Relaxed structures from a DFT study of W on Zr's site in ZrO2 (Pca21)

They can include metastable forms and reference structures, such as a clean host or a free molecule. Learned potentials proposed many of the starting structures, and made any amorphous part.

A periodic cell (O128WZr63, charge -3, atomic moments summing to 1 μB), relaxed in r2SCAN:
192
Lattice="0 10.1442 10.1948 0 10.1442 -10.1948 -10.5722 10.1442 0" pbc="T T T"
O -1.229 10.456 -8.968
O -3.876 15.03 -8.929
O -6.51 15.426 -8.92
O -9.192 20.149 -8.949
O -1.995 13.097 -8.281
O -7.236 18.127 -8.348
Zr -0.163 9.055 -7.712
Zr -2.795 11.333 -7.677
Zr -5.453 14.044 -7.664
O -10.085 22.152 -7.663
Zr -8.098 16.429 -7.639
O -1.415 10.333 -6.387
O -4.065 15.025 -6.379
O -6.715 15.393 -6.372
O -9.288 19.998 -6.353
O -0.702 7.961 -5.825
O -3.332 12.324 -5.78
O -5.985 13.029 -5.834
O -8.608 17.366 -5.78
O -3.347 17.394 -5.834
O -5.986 18.081 -5.829
O -0.686 13.108 -5.655
O -8.53 22.397 -5.613
Zr -10.378 21.492 -5.168
Zr -2.459 8.974 -5.114
Zr -5.117 11.342 -5.102
Zr -7.774 14.025 -5.094
Zr -2.476 14.046 -5.098
Zr -10.409 16.419 -5.083
Zr -5.121 16.384 -5.099
Zr -7.754 19.097 -5.101
O -6.503 10.309 -3.851
O -1.213 10.355 -3.851
O -1.197 5.242 -3.811
O -3.857 9.96 -3.83
O -9.125 15.023 -3.791
O -3.869 15.033 -3.811
O -6.501 15.386 -3.822
O -1.22 15.412 -3.821
O -9.156 20.092 -3.824
O -3.856 20.094 -3.825
O -6.507 20.475 -3.82
O -9.143 25.172 -3.805
O -1.934 7.959 -3.284
O -7.212 12.998 -3.3
O -9.874 17.41 -3.261
O -4.589 17.411 -3.282
O -7.229 18.088 -3.253
O -1.934 18.065 -3.324
O -4.606 12.323 -3.236
O -1.977 13.064 -3.212
O -9.902 22.455 -3.224
O -7.233 23.206 -3.207
Zr -2.785 6.246 -2.551
Zr -5.448 8.969 -2.562
Zr -0.159 8.978 -2.579
Zr -8.15 11.279 -2.601
Zr -2.813 11.34 -2.565
Zr -0.172 14.032 -2.56
Zr -2.813 16.41 -2.553
Zr -8.111 21.484 -2.578
Zr -0.129 3.822 -2.519
Zr -5.513 14.03 -2.502
Zr -8.084 16.372 -2.508
Zr -5.46 19.104 -2.547
O -1.549 20.32 -1.398
O -1.435 5.245 -1.273
O -4.056 9.95 -1.282
O -1.429 10.345 -1.292
O -6.681 10.376 -1.294
O -4.08 15.012 -1.254
O -6.701 15.424 -1.269
O -1.434 15.411 -1.27
O -9.367 20.111 -1.286
O -4.13 20.124 -1.272
O -6.741 20.49 -1.279
O -9.364 25.165 -1.264
O -9.392 15.044 -1.226
O -8.814 12.383 -0.971
O -0.735 2.815 -0.764
O -3.35 7.266 -0.732
O -5.999 7.973 -0.737
O -0.717 7.964 -0.737
O -3.369 12.341 -0.712
O -0.716 13.042 -0.709
O -8.648 17.427 -0.721
O -3.369 17.42 -0.742
O -6 18.112 -0.708
O -0.702 18.078 -0.715
O -8.635 22.484 -0.714
O -3.357 22.476 -0.71
O -5.991 23.196 -0.708
O -8.603 27.506 -0.675
O -6.086 13.012 -0.637
Zr -2.448 3.872 0.003
Zr -5.127 6.267 -0.015
Zr -7.795 9.015 -0.04
Zr -2.481 8.968 -0.023
Zr -5.132 11.326 -0.018
Zr -2.488 14.048 -0.01
Zr -10.419 16.407 0.006
Zr -5.16 16.377 -0.008
Zr -7.775 19.114 -0.016
Zr -2.475 19.135 -0.025
Zr -10.412 21.484 -0.024
Zr -5.137 21.488 -0.012
Zr -7.773 24.196 -0.013
Zr -10.398 26.559 0.007
Zr -7.936 13.835 0.204
W -10.126 11.807 0.468
O -1.228 10.344 1.25
O -9.153 20.123 1.247
O -1.236 5.279 1.251
O -3.865 9.965 1.267
O -6.507 10.343 1.258
O -9.151 15.123 1.345
O -3.851 15.052 1.282
O -6.499 15.411 1.31
O -1.22 15.424 1.282
O -3.874 20.105 1.266
O -6.508 20.488 1.266
O -9.144 25.181 1.294
O -4.58 7.267 1.81
O -1.943 7.957 1.806
O -4.613 12.339 1.845
O -1.951 13.04 1.819
O -9.851 17.447 1.823
O -4.576 17.415 1.835
O -7.221 18.126 1.831
O -1.923 18.15 1.829
O -9.876 22.488 1.813
O -4.59 22.476 1.835
O -7.222 23.183 1.808
O -9.866 27.579 1.842
O -7.276 13.14 2.102
Zr -0.122 3.838 2.53
Zr -2.797 6.24 2.526
Zr -5.452 8.968 2.535
Zr -0.17 8.966 2.517
Zr -2.818 11.338 2.535
Zr -0.165 14.049 2.541
Zr -2.793 16.438 2.541
Zr -5.437 19.123 2.53
Zr -8.088 21.48 2.515
Zr -8.103 11.328 2.587
Zr -5.426 14.066 2.577
Zr -8.062 16.417 2.565
O -1.407 5.274 3.808
O -4.049 9.952 3.815
O -6.649 10.322 3.829
O -1.427 10.328 3.789
O -4.043 15.054 3.835
O -1.426 15.419 3.828
O -9.341 20.095 3.771
O -4.058 20.113 3.817
O -6.703 20.49 3.806
O -9.37 25.172 3.842
O -9.312 15.002 3.853
O -6.671 15.446 3.856
O -0.721 13.026 4.33
O -8.629 22.484 4.318
O -0.693 7.955 4.35
O -3.338 12.333 4.37
O -8.633 17.401 4.391
O -3.347 17.424 4.372
O -5.979 18.111 4.366
O -5.929 13.076 4.461
Zr -10.415 21.46 5.029
Zr -2.47 8.95 5.083
Zr -5.111 11.323 5.095
Zr -7.739 14.041 5.11
Zr -2.461 14.038 5.096
Zr -10.408 16.39 5.095
Zr -5.113 16.413 5.103
Zr -7.756 19.11 5.065
O -1.211 10.339 6.321
O -9.169 20.098 6.288
O -3.847 15.037 6.375
O -6.495 15.415 6.388
O -9.863 22.487 6.777
O -4.592 12.328 6.938
O -1.938 13.025 6.91
O -9.87 17.397 6.94
O -4.572 17.41 6.93
O -7.219 18.099 6.906
Zr -2.789 11.318 7.646
Zr -5.441 14.035 7.645
Zr -0.162 8.998 7.669
Zr -8.103 16.417 7.653
O -9.217 19.954 8.809
O -4.064 15.034 8.921
O -6.706 15.414 8.925

A periodic cell (O128WZr63, charge -1, atomic moments summing to 2.8 μB), relaxed in r2SCAN:
192
Lattice="0 10.1442 10.1948 0 10.1442 -10.1948 -10.5722 10.1442 0" pbc="T T T"
O -1.192 10.362 -8.967
O -3.867 15.025 -8.926
O -6.504 15.403 -8.921
O -9.146 20.063 -8.881
O -7.225 18.099 -8.371
O -1.957 13.063 -8.326
Zr -0.175 8.976 -7.672
Zr -2.786 11.325 -7.675
Zr -5.447 14.03 -7.656
Zr -8.097 16.404 -7.646
O -1.42 10.335 -6.384
O -4.074 15.029 -6.373
O -6.718 15.397 -6.37
O -9.353 20.087 -6.356
O -0.711 7.952 -5.817
O -3.343 12.325 -5.818
O -5.99 13.024 -5.825
O -0.706 13.054 -5.761
O -8.636 17.393 -5.81
O -3.363 17.41 -5.838
O -6.003 18.095 -5.83
O -8.613 22.463 -5.767
Zr -2.475 8.959 -5.11
Zr -5.118 11.326 -5.111
Zr -7.773 14.028 -5.098
Zr -2.488 14.025 -5.093
Zr -10.419 16.393 -5.09
Zr -5.128 16.402 -5.105
Zr -7.779 19.102 -5.105
Zr -10.404 21.478 -5.111
O -1.21 5.243 -3.804
O -3.859 9.952 -3.824
O -6.501 10.327 -3.828
O -1.22 10.333 -3.831
O -9.136 15.031 -3.816
O -3.862 15.033 -3.821
O -6.501 15.403 -3.823
O -1.215 15.394 -3.812
O -9.154 20.098 -3.816
O -3.866 20.089 -3.824
O -6.512 20.477 -3.823
O -9.147 25.177 -3.806
O -1.938 7.949 -3.277
O -4.577 12.332 -3.279
O -7.212 13.023 -3.279
O -1.95 13.031 -3.251
O -9.869 17.408 -3.271
O -4.586 17.406 -3.277
O -7.232 18.099 -3.276
O -1.924 18.068 -3.324
O -9.879 22.469 -3.257
O -7.232 23.179 -3.26
Zr -5.446 8.957 -2.56
Zr -0.167 8.961 -2.559
Zr -8.111 11.321 -2.562
Zr -2.808 11.325 -2.557
Zr -5.447 14.031 -2.557
Zr -8.098 16.399 -2.56
Zr -2.8 16.406 -2.559
Zr -5.462 19.105 -2.555
Zr -8.101 21.472 -2.556
Zr -0.159 3.835 -2.509
Zr -2.797 6.241 -2.549
Zr -0.168 14.029 -2.549
O -1.559 20.338 -1.374
O -1.425 5.24 -1.26
O -4.074 9.957 -1.276
O -6.707 10.337 -1.279
O -1.433 10.325 -1.279
O -9.351 15.044 -1.268
O -4.069 15.026 -1.271
O -6.706 15.415 -1.279
O -1.432 15.397 -1.268
O -9.371 20.101 -1.27
O -4.14 20.112 -1.268
O -6.744 20.473 -1.271
O -9.36 25.172 -1.265
O -8.603 12.377 -0.771
O -0.678 2.849 -0.692
O -3.353 7.26 -0.731
O -0.716 7.948 -0.73
O -5.997 7.955 -0.73
O -3.351 12.327 -0.723
O -5.982 13.04 -0.722
O -0.711 13.027 -0.718
O -8.646 17.407 -0.725
O -3.362 17.41 -0.744
O -6.007 18.095 -0.723
O -0.711 18.071 -0.724
O -8.642 22.479 -0.722
O -3.358 22.464 -0.721
O -6 23.174 -0.73
O -8.633 27.547 -0.717
Zr -2.448 3.845 0.001
Zr -5.122 6.246 -0.014
Zr -7.767 8.971 -0.016
Zr -2.488 8.959 -0.009
Zr -5.131 11.333 -0.009
Zr -2.487 14.03 -0.008
Zr -7.76 14.059 -0.01
Zr -10.417 16.395 -0.006
Zr -5.12 16.404 -0.013
Zr -7.778 19.099 -0.007
Zr -2.484 19.119 -0.016
Zr -10.416 21.473 -0.009
Zr -5.14 21.476 -0.004
Zr -7.771 24.18 -0.007
Zr -10.414 26.547 0.002
W -10.172 11.405 0.192
O -1.225 5.277 1.284
O -3.865 9.959 1.272
O -6.506 10.333 1.271
O -1.222 10.33 1.265
O -9.156 15.016 1.289
O -3.86 15.033 1.276
O -6.505 15.414 1.278
O -1.222 15.404 1.282
O -9.151 20.101 1.273
O -3.86 20.102 1.274
O -6.506 20.468 1.276
O -9.144 25.165 1.286
O -4.581 7.262 1.813
O -1.941 7.956 1.816
O -4.586 12.337 1.823
O -7.234 13.034 1.819
O -1.941 13.026 1.821
O -9.863 17.405 1.82
O -4.574 17.408 1.818
O -7.225 18.099 1.831
O -1.934 18.109 1.836
O -9.868 22.474 1.823
O -4.579 22.473 1.826
O -7.217 23.163 1.811
O -9.871 27.54 1.836
O -9.916 12.315 2.027
Zr -2.813 6.25 2.532
Zr -5.453 8.958 2.537
Zr -0.169 8.959 2.533
Zr -2.811 11.328 2.538
Zr -5.452 14.036 2.543
Zr -0.165 14.03 2.545
Zr -2.802 16.404 2.548
Zr -5.443 19.105 2.543
Zr -8.091 21.472 2.537
Zr -0.184 3.925 2.582
Zr -8.082 11.334 2.567
Zr -8.098 16.403 2.551
O -1.439 5.27 3.839
O -4.075 9.959 3.82
O -6.708 10.325 3.825
O -1.429 10.327 3.805
O -9.358 15.042 3.85
O -4.073 15.029 3.824
O -6.715 15.404 3.827
O -1.431 15.4 3.834
O -9.353 20.096 3.815
O -4.061 20.098 3.819
O -6.708 20.476 3.819
O -9.367 25.169 3.832
O -0.707 7.953 4.351
O -3.353 12.331 4.37
O -5.999 13.025 4.365
O -0.715 13.017 4.358
O -8.637 17.409 4.38
O -3.353 17.406 4.371
O -5.991 18.097 4.372
O -8.633 22.478 4.353
Zr -2.478 8.957 5.085
Zr -5.127 11.327 5.092
Zr -7.768 14.038 5.108
Zr -2.475 14.024 5.102
Zr -10.419 16.421 5.12
Zr -5.121 16.4 5.093
Zr -7.765 19.109 5.089
Zr -10.411 21.464 5.076
O -1.214 10.333 6.342
O -3.856 15.029 6.37
O -6.501 15.404 6.373
O -9.15 20.096 6.365
O -4.598 12.336 6.909
O -1.939 13.016 6.924
O -9.866 17.411 6.935
O -4.576 17.4 6.921
O -7.22 18.099 6.918
O -9.852 22.484 6.874
Zr -2.809 11.309 7.644
Zr -5.445 14.032 7.64
Zr -8.098 16.409 7.65
Zr -0.174 8.999 7.671
O -4.068 15.024 8.915
O -6.713 15.405 8.923
O -9.356 20.114 8.929

A periodic cell (O128WZr63, charge +1, atomic moments summing to 0.9 μB), relaxed in r2SCAN:
192
Lattice="0 10.1442 10.1948 0 10.1442 -10.1948 -10.5722 10.1442 0" pbc="T T T"
O -1.157 10.406 -8.937
O -3.857 15.025 -8.916
O -6.505 15.402 -8.909
O -9.172 20.112 -8.946
O -7.228 18.108 -8.368
O -1.95 13.05 -8.343
Zr -0.158 8.962 -7.655
Zr -2.806 11.342 -7.635
Zr -5.452 14.031 -7.64
Zr -8.093 16.394 -7.643
O -1.429 10.321 -6.378
O -4.07 15.03 -6.363
O -6.717 15.401 -6.36
O -9.351 20.102 -6.382
O -8.672 22.501 -5.893
O -0.706 7.954 -5.828
O -3.359 12.333 -5.814
O -6.001 13.025 -5.812
O -0.717 13.008 -5.843
O -8.638 17.404 -5.819
O -3.347 17.404 -5.815
O -5.992 18.096 -5.82
Zr -2.483 8.956 -5.099
Zr -5.129 11.326 -5.092
Zr -7.771 14.03 -5.096
Zr -2.485 14.03 -5.097
Zr -10.415 16.405 -5.099
Zr -5.123 16.397 -5.095
Zr -7.762 19.096 -5.097
Zr -10.413 21.464 -5.103
O -1.208 5.255 -3.809
O -3.862 9.952 -3.813
O -6.507 10.334 -3.808
O -1.217 10.326 -3.821
O -9.152 15.025 -3.81
O -3.859 15.027 -3.812
O -6.503 15.399 -3.813
O -1.219 15.402 -3.817
O -9.143 20.102 -3.825
O -3.852 20.109 -3.811
O -6.497 20.468 -3.817
O -9.146 25.17 -3.82
O -1.931 7.942 -3.277
O -4.583 12.332 -3.265
O -7.235 13.032 -3.251
O -1.931 13.019 -3.277
O -9.857 17.404 -3.268
O -4.571 17.406 -3.27
O -7.214 18.093 -3.27
O -9.855 22.482 -3.294
O -7.215 23.157 -3.29
O -1.934 18.109 -3.249
Zr -0.146 3.883 -2.563
Zr -0.166 8.954 -2.552
Zr -8.086 11.33 -2.551
Zr -0.161 14.027 -2.552
Zr -2.797 6.245 -2.541
Zr -5.448 8.952 -2.549
Zr -2.809 11.326 -2.55
Zr -5.448 14.032 -2.548
Zr -8.085 16.401 -2.548
Zr -2.806 16.399 -2.541
Zr -5.438 19.105 -2.548
Zr -8.087 21.467 -2.55
O -1.417 5.18 -1.257
O -4.077 9.953 -1.263
O -6.739 10.31 -1.264
O -1.43 10.321 -1.267
O -9.351 15.002 -1.259
O -4.075 15.031 -1.262
O -6.711 15.4 -1.262
O -1.426 15.402 -1.264
O -9.355 20.093 -1.267
O -4.04 20.099 -1.267
O -6.703 20.473 -1.266
O -9.357 25.179 -1.268
O -8.657 27.583 -0.754
O -0.691 2.743 -0.707
O -3.343 7.246 -0.717
O -5.991 7.948 -0.713
O -0.717 7.927 -0.735
O -8.703 12.288 -0.663
O -3.366 12.339 -0.725
O -6.04 12.999 -0.732
O -0.715 13.02 -0.727
O -8.633 17.391 -0.714
O -3.345 17.416 -0.712
O -5.991 18.1 -0.723
O -0.71 18.106 -0.723
O -8.644 22.478 -0.732
O -3.355 22.482 -0.72
O -5.999 23.163 -0.723
Zr -2.496 3.87 0.023
Zr -5.124 6.245 0
Zr -7.756 8.941 0.011
Zr -2.482 8.952 0.001
W -10.372 11.328 0.008
Zr -5.123 11.323 0
Zr -7.767 14.041 0.005
Zr -2.485 14.033 0.003
Zr -10.406 16.393 0.004
Zr -5.12 16.406 0.003
Zr -7.762 19.1 0.005
Zr -2.464 19.118 -0.002
Zr -10.411 21.468 0.001
Zr -5.119 21.468 0.003
Zr -7.769 24.171 -0.001
Zr -10.412 26.542 -0.003
O -1.209 5.252 1.286
O -3.858 9.955 1.284
O -6.503 10.327 1.286
O -1.215 10.324 1.284
O -9.153 15.009 1.291
O -3.86 15.033 1.287
O -6.51 15.387 1.275
O -1.218 15.413 1.284
O -9.142 20.099 1.288
O -3.834 20.113 1.286
O -6.493 20.469 1.285
O -9.148 25.177 1.278
O -9.925 12.273 1.694
O -4.579 7.258 1.829
O -1.931 7.95 1.829
O -4.586 12.334 1.821
O -7.248 13.019 1.826
O -1.935 13.027 1.825
O -9.864 17.401 1.824
O -4.575 17.407 1.829
O -7.215 18.09 1.827
O -1.933 18.136 1.825
O -9.863 22.479 1.826
O -4.579 22.483 1.826
O -7.223 23.169 1.829
O -9.859 27.557 1.818
Zr -0.17 3.887 2.55
Zr -8.075 11.309 2.541
Zr -0.163 14.032 2.549
Zr -2.803 16.409 2.548
Zr -2.805 6.257 2.552
Zr -5.435 8.955 2.555
Zr -0.161 8.957 2.557
Zr -2.804 11.328 2.551
Zr -5.447 14.03 2.555
Zr -8.094 16.399 2.553
Zr -5.442 19.104 2.555
Zr -8.089 21.47 2.555
O -1.419 5.246 3.822
O -4.07 9.958 3.835
O -6.718 10.331 3.826
O -1.429 10.332 3.838
O -9.366 15.03 3.828
O -4.073 15.033 3.828
O -6.717 15.398 3.83
O -1.43 15.403 3.832
O -9.358 20.099 3.847
O -4.072 20.105 3.834
O -6.714 20.47 3.834
O -9.356 25.174 3.831
O -0.712 7.952 4.382
O -3.355 12.34 4.372
O -6.004 13.019 4.37
O -0.708 13.024 4.377
O -8.639 17.404 4.373
O -3.353 17.408 4.369
O -5.994 18.097 4.38
O -8.638 22.474 4.381
Zr -2.482 8.962 5.102
Zr -5.12 11.33 5.102
Zr -7.774 14.028 5.087
Zr -2.482 14.034 5.096
Zr -10.411 16.398 5.097
Zr -5.122 16.399 5.102
Zr -7.766 19.098 5.101
Zr -10.412 21.475 5.103
O -1.212 10.328 6.396
O -3.853 15.027 6.382
O -6.502 15.394 6.377
O -9.138 20.087 6.415
O -4.562 12.336 6.926
O -1.92 13.023 6.925
O -9.864 17.407 6.919
O -4.569 17.398 6.932
O -7.212 18.089 6.92
O -9.852 22.48 6.919
Zr -0.166 8.949 7.65
Zr -5.447 14.028 7.647
Zr -8.091 16.394 7.635
Zr -2.792 11.338 7.654
O -4.071 15.022 8.931
O -6.718 15.402 8.927
O -1.363 10.395 8.976
O -9.426 20.193 8.969

A periodic cell (O128WZr63, charge -4), relaxed in r2SCAN:
192
Lattice="0 10.1442 10.1948 0 10.1442 -10.1948 -10.5722 10.1442 0" pbc="T T T"
O -1.238 10.361 -8.955
O -3.869 15.036 -8.933
O -6.501 15.428 -8.927
O -9.211 19.995 -8.852
O -7.221 18.118 -8.357
O -1.978 13.094 -8.296
Zr -0.203 9.016 -7.669
Zr -2.759 11.321 -7.699
Zr -5.436 14.051 -7.68
Zr -8.093 16.451 -7.64
O -1.417 10.342 -6.366
O -4.06 15.03 -6.378
O -6.708 15.403 -6.38
O -9.323 20.05 -6.326
O -5.974 13.031 -5.866
O -0.71 7.951 -5.794
O -3.319 12.329 -5.795
O -8.615 17.387 -5.786
O -3.349 17.403 -5.841
O -5.99 18.088 -5.818
O -0.69 13.106 -5.668
O -8.566 22.441 -5.627
Zr -2.464 8.97 -5.099
Zr -5.106 11.354 -5.117
Zr -7.768 14.036 -5.109
Zr -2.48 14.044 -5.091
Zr -10.404 16.395 -5.058
Zr -5.121 16.392 -5.103
Zr -7.762 19.119 -5.109
Zr -10.38 21.5 -5.133
O -6.489 10.311 -3.878
O -1.169 5.222 -3.787
O -3.851 9.968 -3.828
O -1.211 10.355 -3.832
O -9.087 15.035 -3.787
O -3.862 15.045 -3.811
O -6.488 15.392 -3.833
O -1.217 15.419 -3.817
O -9.15 20.107 -3.808
O -3.869 20.095 -3.831
O -6.512 20.493 -3.818
O -9.138 25.195 -3.791
O -7.169 12.986 -3.367
O -1.933 7.961 -3.268
O -4.581 12.339 -3.257
O -9.866 17.424 -3.263
O -4.591 17.416 -3.282
O -7.231 18.107 -3.256
O -1.942 18.078 -3.328
O -1.962 13.07 -3.214
O -9.9 22.471 -3.211
O -7.238 23.218 -3.205
Zr -8.13 11.306 -2.66
Zr -5.45 8.972 -2.563
Zr -0.155 8.979 -2.569
Zr -2.808 11.346 -2.564
Zr -0.163 14.056 -2.552
Zr -5.467 19.107 -2.552
Zr -8.107 21.496 -2.566
Zr -2.768 6.235 -2.543
Zr -5.499 14.042 -2.516
Zr -8.078 16.385 -2.505
Zr -2.81 16.423 -2.546
Zr -0.067 3.737 -2.403
O -1.596 20.316 -1.414
O -1.434 5.249 -1.257
O -4.058 9.963 -1.282
O -6.684 10.419 -1.346
O -1.428 10.355 -1.284
O -4.067 15.01 -1.261
O -6.677 15.44 -1.29
O -1.428 15.421 -1.27
O -9.367 20.125 -1.278
O -4.151 20.127 -1.271
O -6.746 20.497 -1.277
O -9.36 25.198 -1.25
O -8.808 12.596 -1.212
O -9.391 15.128 -1.231
O -6.002 7.998 -0.752
O -0.693 2.856 -0.653
O -3.345 7.276 -0.73
O -0.711 7.978 -0.732
O -3.359 12.342 -0.713
O -6.054 13.025 -0.662
O -0.709 13.053 -0.711
O -3.378 17.416 -0.74
O -8.646 17.453 -0.712
O -6.001 18.116 -0.706
O -0.727 18.086 -0.726
O -8.634 22.498 -0.71
O -3.362 22.475 -0.723
O -5.99 23.205 -0.715
O -8.665 27.622 -0.739
Zr -2.433 3.854 0.002
Zr -5.138 6.298 -0.023
Zr -2.482 8.978 -0.023
Zr -7.817 9.157 -0.013
Zr -5.134 11.335 -0.02
Zr -2.483 14.055 -0.015
Zr -10.425 16.419 0.009
Zr -5.161 16.375 -0.015
Zr -7.77 19.121 -0.008
Zr -2.482 19.14 -0.016
Zr -10.412 21.493 -0.021
Zr -5.139 21.494 -0.011
Zr -7.768 24.211 -0.013
Zr -10.39 26.594 0.014
Zr -7.923 13.793 0.201
W -9.772 11.592 0.326
O -1.236 5.285 1.268
O -3.841 9.975 1.27
O -6.448 10.315 1.265
O -1.216 10.347 1.253
O -3.859 15.042 1.28
O -9.177 15.078 1.346
O -6.507 15.423 1.307
O -1.222 15.414 1.278
O -9.151 20.125 1.251
O -3.88 20.104 1.265
O -6.503 20.49 1.265
O -9.132 25.185 1.294
O -4.568 7.272 1.806
O -1.934 7.958 1.802
O -4.602 12.346 1.846
O -1.942 13.04 1.807
O -9.845 17.436 1.829
O -4.581 17.406 1.837
O -7.224 18.126 1.842
O -1.936 18.097 1.829
O -9.867 22.494 1.81
O -4.57 22.48 1.822
O -7.207 23.182 1.794
O -9.886 27.539 1.865
O -7.248 13.141 2.109
O -10.086 12.12 2.381
Zr -2.8 6.241 2.518
Zr -5.448 8.965 2.542
Zr -0.168 8.964 2.513
Zr -2.812 11.35 2.536
Zr -0.158 14.057 2.536
Zr -2.799 16.41 2.548
Zr -5.431 19.119 2.526
Zr -8.078 21.485 2.51
Zr -0.15 3.874 2.566
Zr -8.148 11.356 2.554
Zr -5.432 14.07 2.578
Zr -8.069 16.4 2.551
O -1.411 5.273 3.818
O -4.049 9.961 3.815
O -6.663 10.327 3.824
O -1.429 10.32 3.78
O -4.043 15.046 3.845
O -1.421 15.408 3.839
O -9.333 20.088 3.772
O -4.051 20.113 3.813
O -6.696 20.49 3.793
O -9.367 25.166 3.849
O -9.322 15.02 3.864
O -6.677 15.452 3.857
O -0.698 7.956 4.342
O -0.727 13.007 4.305
O -8.617 22.481 4.3
O -3.333 12.334 4.384
O -8.628 17.404 4.383
O -3.345 17.422 4.375
O -5.97 18.115 4.367
O -5.934 13.087 4.471
Zr -10.414 21.454 5.008
Zr -2.475 8.956 5.079
Zr -5.124 11.329 5.083
Zr -2.435 14.031 5.128
Zr -7.742 14.054 5.12
Zr -10.404 16.41 5.106
Zr -5.107 16.414 5.109
Zr -7.747 19.108 5.052
O -1.211 10.338 6.311
O -9.161 20.072 6.309
O -3.834 15.039 6.379
O -6.484 15.426 6.393
O -9.857 22.491 6.699
O -4.599 12.341 6.93
O -1.912 13.014 6.943
O -9.883 17.425 6.925
O -4.564 17.416 6.927
O -7.216 18.112 6.892
Zr -2.812 11.32 7.636
Zr -5.439 14.049 7.645
Zr -0.175 9.023 7.674
Zr -8.114 16.462 7.673
O -4.075 15.054 8.917
O -6.719 15.436 8.928
O -9.393 20.198 8.88

A periodic cell (O64WZr31, charge -4), relaxed in r2SCAN:
96
Lattice="10.5722 0 0 5.2861 -10.1442 0 5.2861 0 -10.1948" pbc="T T T"
Zr 18.791 -6.462 -9.944
W 10.155 -8.423 -9.571
O 11.988 -5.227 -8.962
O 17.226 -5.224 -8.983
O 19.921 -10.061 -8.895
O 14.668 -9.963 -8.916
O 14.627 -4.886 -8.915
O 9.339 -4.794 -8.902
O 12.01 -0.156 -8.946
O 6.746 -0.224 -8.835
O 16.653 -7.902 -8.476
O 11.522 -7.833 -8.351
O 14.007 -7.291 -8.387
O 11.312 -2.852 -8.413
O 13.949 -2.215 -8.352
O 6.005 -2.904 -8.343
O 8.651 -2.185 -8.298
Zr 13.123 -9.017 -7.663
Zr 18.498 -8.809 -7.689
O 8.245 -6.716 -7.693
Zr 15.741 -6.242 -7.701
Zr 7.784 -3.932 -7.672
Zr 13.044 -3.913 -7.674
Zr 10.459 -1.181 -7.662
Zr 10.294 -6.307 -7.621
Zr 5.187 -1.217 -7.643
O 14.489 -9.962 -6.362
O 11.833 -5.26 -6.387
O 6.485 -5.212 -6.371
O 14.457 -4.866 -6.386
O 11.845 -0.21 -6.394
O 9.223 -9.928 -6.348
O 9.206 -4.76 -6.299
O 6.557 -0.208 -6.343
O 15.196 -7.262 -5.879
O 12.55 -7.988 -5.832
O 7.234 -2.874 -5.8
O 12.536 -2.875 -5.834
O 4.604 -2.174 -5.802
O 9.929 -2.156 -5.79
O 7.247 -8.018 -5.726
O 9.939 -7.242 -5.712
Zr 8.115 -6.273 -5.181
Zr 13.389 -6.259 -5.16
Zr 10.775 -8.995 -5.078
Zr 16.06 -8.982 -5.123
Zr 5.45 -3.883 -5.099
Zr 10.775 -3.888 -5.081
Zr 8.145 -1.209 -5.083
Zr 13.385 -1.152 -5.113
O 6.732 -5.273 -3.859
O 12.005 -0.171 -3.852
O 9.374 -9.99 -3.811
O 14.676 -9.97 -3.807
O 12.032 -5.266 -3.848
O 9.377 -4.9 -3.802
O 14.648 -4.893 -3.833
O 6.745 -0.203 -3.806
O 13.917 -7.286 -3.393
O 5.979 -7.957 -3.32
O 11.277 -7.981 -3.291
O 8.621 -7.278 -3.293
O 5.984 -2.898 -3.266
O 3.342 -2.218 -3.275
O 8.642 -2.231 -3.289
O 11.287 -2.865 -3.248
Zr 5.099 -6.283 -2.591
Zr 10.393 -6.296 -2.558
Zr 7.77 -3.918 -2.575
Zr 7.698 -8.945 -2.486
Zr 13.088 -8.946 -2.538
Zr 13.043 -3.924 -2.494
Zr 5.102 -1.197 -2.544
Zr 10.435 -1.147 -2.471
O 11.659 -5.167 -1.368
O 14.315 -10.056 -1.277
O 9.171 -9.926 -1.256
O 6.446 -5.269 -1.308
O 9.062 -4.918 -1.263
O 1.361 -0.359 -1.342
O 6.469 -0.207 -1.278
O 3.85 -4.939 -1.25
O 4.451 -7.414 -0.979
O 12.407 -7.896 -0.856
O 7.185 -7.897 -0.797
O 7.199 -2.895 -0.759
O 9.84 -7.261 -0.738
O 1.961 -2.929 -0.65
O 4.552 -2.196 -0.731
O 9.854 -2.225 -0.718
Zr 10.762 -8.958 -0.038
Zr 8.041 -6.311 -0.006
Zr 5.416 -3.917 -0.038
Zr 10.719 -3.928 -0.024
Zr 2.756 -1.151 -0.002
Zr 8.059 -1.216 0.001
